Relaxed structures: Al3As2Sb

Biaxial strain was applied to Al3As2Sb in the (0001) plane. Positive strain is tensile. Indices refer to the conventional cell of the ordered crystal (P3m1). On the cubic axes of the simpler crystal in which As and Sb aren't told apart, (0001) is of the type {111}. The atoms and the rest of the lattice relaxed, so that the only stress is the imposed one.

Al3As2Sb (P3m1), relaxed in r2SCAN (VASP):
{"group": "P3m1", "cell": {"a": 4.132, "c": 10.147}, "sites": [["Al", "1a", 0, 0, 0.0145], ["Al", "1b", "1/3", "2/3", 0.6511], ["Al", "1c", "2/3", "1/3", 0.3331], ["As", "1b", "1/3", "2/3", 0.4087], ["As", "1c", "2/3", "1/3", 0.0903], ["Sb", "1a", 0, 0, 0.7522]]}

Al3As2Sb (P3m1), relaxed in MS2 (VASP):
{"group": "P3m1", "cell": {"a": 4.129, "c": 10.149}, "sites": [["Al", "1a", 0, 0, 0.0144], ["Al", "1b", "1/3", "2/3", 0.6511], ["Al", "1c", "2/3", "1/3", 0.3332], ["As", "1b", "1/3", "2/3", 0.4087], ["As", "1c", "2/3", "1/3", 0.0904], ["Sb", "1a", 0, 0, 0.7521]]}

Al3As2Sb (P3m1), relaxed in PBEsol+D3 (SIESTA):
{"group": "P3m1", "cell": {"a": 4.131, "c": 10.14}, "sites": [["Al", "1a", 0, 0, 0.014], ["Al", "1b", "1/3", "2/3", 0.6517], ["Al", "1c", "2/3", "1/3", 0.3334], ["As", "1b", "1/3", "2/3", 0.4086], ["As", "1c", "2/3", "1/3", 0.0899], ["Sb", "1a", 0, 0, 0.7523]]}

Al3As2Sb (P3m1), -1% biaxial strain in the (0001) plane, relaxed in r2SCAN (VASP):
{"group": "P3m1", "cell": {"a": 4.09, "c": 10.197}, "sites": [["Al", "1a", 0, 0, 0.014], ["Al", "1b", "1/3", "2/3", 0.6502], ["Al", "1c", "2/3", "1/3", 0.3325], ["As", "1b", "1/3", "2/3", 0.4093], ["As", "1c", "2/3", "1/3", 0.0909], ["Sb", "1a", 0, 0, 0.7531]]}

Al3As2Sb (P3m1), -1% biaxial strain in the (0001) plane, relaxed in PBEsol (VASP):
{"group": "P3m1", "cell": {"a": 4.089, "c": 10.197}, "sites": [["Al", "1a", 0, 0, 0.0138], ["Al", "1b", "1/3", "2/3", 0.6503], ["Al", "1c", "2/3", "1/3", 0.3325], ["As", "1b", "1/3", "2/3", 0.4091], ["As", "1c", "2/3", "1/3", 0.0908], ["Sb", "1a", 0, 0, 0.7535]]}

Al3As2Sb (P3m1), -1% biaxial strain in the (0001) plane, relaxed in MS2 (VASP):
{"group": "P3m1", "cell": {"a": 4.087, "c": 10.201}, "sites": [["Al", "1a", 0, 0, 0.0138], ["Al", "1b", "1/3", "2/3", 0.6502], ["Al", "1c", "2/3", "1/3", 0.3325], ["As", "1b", "1/3", "2/3", 0.4093], ["As", "1c", "2/3", "1/3", 0.0911], ["Sb", "1a", 0, 0, 0.7532]]}

Al3As2Sb (P3m1), -1% biaxial strain in the (0001) plane, relaxed in PBEsol+D3 (SIESTA):
{"group": "P3m1", "cell": {"a": 4.09, "c": 10.196}, "sites": [["Al", "1a", 0, 0, 0.0133], ["Al", "1b", "1/3", "2/3", 0.6507], ["Al", "1c", "2/3", "1/3", 0.3327], ["As", "1b", "1/3", "2/3", 0.4093], ["As", "1c", "2/3", "1/3", 0.0907], ["Sb", "1a", 0, 0, 0.7534]]}

Al3As2Sb (P3m1), +1% biaxial strain in the (0001) plane, relaxed in r2SCAN (VASP):
{"group": "P3m1", "cell": {"a": 4.173, "c": 10.098}, "sites": [["Al", "1a", 0, 0, 0.0151], ["Al", "1b", "1/3", "2/3", 0.652], ["Al", "1c", "2/3", "1/3", 0.3338], ["As", "1b", "1/3", "2/3", 0.4083], ["As", "1c", "2/3", "1/3", 0.0897], ["Sb", "1a", 0, 0, 0.7512]]}

Al3As2Sb (P3m1), +1% biaxial strain in the (0001) plane, relaxed in PBEsol (VASP):
{"group": "P3m1", "cell": {"a": 4.171, "c": 10.087}, "sites": [["Al", "1a", 0, 0, 0.0151], ["Al", "1b", "1/3", "2/3", 0.6522], ["Al", "1c", "2/3", "1/3", 0.334], ["As", "1b", "1/3", "2/3", 0.4079], ["As", "1c", "2/3", "1/3", 0.0894], ["Sb", "1a", 0, 0, 0.7514]]}

Al3As2Sb (P3m1), +1% biaxial strain in the (0001) plane, relaxed in MS2 (VASP):
{"group": "P3m1", "cell": {"a": 4.17, "c": 10.098}, "sites": [["Al", "1a", 0, 0, 0.0149], ["Al", "1b", "1/3", "2/3", 0.652], ["Al", "1c", "2/3", "1/3", 0.3339], ["As", "1b", "1/3", "2/3", 0.4082], ["As", "1c", "2/3", "1/3", 0.0898], ["Sb", "1a", 0, 0, 0.7511]]}

Al3As2Sb (P3m1), +1% biaxial strain in the (0001) plane, relaxed in PBEsol+D3 (SIESTA):
{"group": "P3m1", "cell": {"a": 4.173, "c": 10.085}, "sites": [["Al", "1a", 0, 0, 0.0147], ["Al", "1b", "1/3", "2/3", 0.6526], ["Al", "1c", "2/3", "1/3", 0.3342], ["As", "1b", "1/3", "2/3", 0.408], ["As", "1c", "2/3", "1/3", 0.0892], ["Sb", "1a", 0, 0, 0.7513]]}

Al3As2Sb (P3m1), +2% biaxial strain in the (0001) plane, relaxed in r2SCAN (VASP):
{"group": "P3m1", "cell": {"a": 4.214, "c": 10.051}, "sites": [["Al", "1a", 0, 0, 0.0155], ["Al", "1b", "1/3", "2/3", 0.6529], ["Al", "1c", "2/3", "1/3", 0.3343], ["As", "1b", "1/3", "2/3", 0.4078], ["As", "1c", "2/3", "1/3", 0.0891], ["Sb", "1a", 0, 0, 0.7503]]}

Al3As2Sb (P3m1), +2% biaxial strain in the (0001) plane, relaxed in PBEsol (VASP):
{"group": "P3m1", "cell": {"a": 4.213, "c": 10.034}, "sites": [["Al", "1a", 0, 0, 0.0157], ["Al", "1b", "1/3", "2/3", 0.6531], ["Al", "1c", "2/3", "1/3", 0.3346], ["As", "1b", "1/3", "2/3", 0.4074], ["As", "1c", "2/3", "1/3", 0.0887], ["Sb", "1a", 0, 0, 0.7505]]}

Al3As2Sb (P3m1), +2% biaxial strain in the (0001) plane, relaxed in MS2 (VASP):
{"group": "P3m1", "cell": {"a": 4.211, "c": 10.049}, "sites": [["Al", "1a", 0, 0, 0.0154], ["Al", "1b", "1/3", "2/3", 0.6529], ["Al", "1c", "2/3", "1/3", 0.3345], ["As", "1b", "1/3", "2/3", 0.4078], ["As", "1c", "2/3", "1/3", 0.0892], ["Sb", "1a", 0, 0, 0.7502]]}

Al3As2Sb (P3m1), +2% biaxial strain in the (0001) plane, relaxed in PBEsol+D3 (SIESTA):
{"group": "P3m1", "cell": {"a": 4.214, "c": 10.032}, "sites": [["Al", "1a", 0, 0, 0.0153], ["Al", "1b", "1/3", "2/3", 0.6536], ["Al", "1c", "2/3", "1/3", 0.3349], ["As", "1b", "1/3", "2/3", 0.4073], ["As", "1c", "2/3", "1/3", 0.0885], ["Sb", "1a", 0, 0, 0.7503]]}

Al3As2Sb (P3m1), +2% biaxial strain in the (0001) plane, other dimensions held, relaxed in r2SCAN (VASP):
{"group": "P3m1", "cell": {"a": 4.214, "c": 10.147}, "sites": [["Al", "1a", 0, 0, 0.015], ["Al", "1b", "1/3", "2/3", 0.6525], ["Al", "1c", "2/3", "1/3", 0.3339], ["As", "1b", "1/3", "2/3", 0.4084], ["As", "1c", "2/3", "1/3", 0.0896], ["Sb", "1a", 0, 0, 0.7506]]}

Al3As2Sb (P3m1), +2% biaxial strain in the (0001) plane, other dimensions held, relaxed in PBEsol (VASP):
{"group": "P3m1", "cell": {"a": 4.213, "c": 10.141}, "sites": [["Al", "1a", 0, 0, 0.015], ["Al", "1b", "1/3", "2/3", 0.6526], ["Al", "1c", "2/3", "1/3", 0.3341], ["As", "1b", "1/3", "2/3", 0.4081], ["As", "1c", "2/3", "1/3", 0.0893], ["Sb", "1a", 0, 0, 0.7508]]}

Al3As2Sb (P3m1), +2% biaxial strain in the (0001) plane, other dimensions held, relaxed in MS2 (VASP):
{"group": "P3m1", "cell": {"a": 4.211, "c": 10.149}, "sites": [["Al", "1a", 0, 0, 0.0148], ["Al", "1b", "1/3", "2/3", 0.6524], ["Al", "1c", "2/3", "1/3", 0.334], ["As", "1b", "1/3", "2/3", 0.4084], ["As", "1c", "2/3", "1/3", 0.0898], ["Sb", "1a", 0, 0, 0.7505]]}

Al3As2Sb (P3m1), +2% biaxial strain in the (0001) plane, other dimensions held, relaxed in PBEsol+D3 (SIESTA):
{"group": "P3m1", "cell": {"a": 4.214, "c": 10.14}, "sites": [["Al", "1a", 0, 0, 0.0145], ["Al", "1b", "1/3", "2/3", 0.6532], ["Al", "1c", "2/3", "1/3", 0.3343], ["As", "1b", "1/3", "2/3", 0.4082], ["As", "1c", "2/3", "1/3", 0.0891], ["Sb", "1a", 0, 0, 0.7507]]}
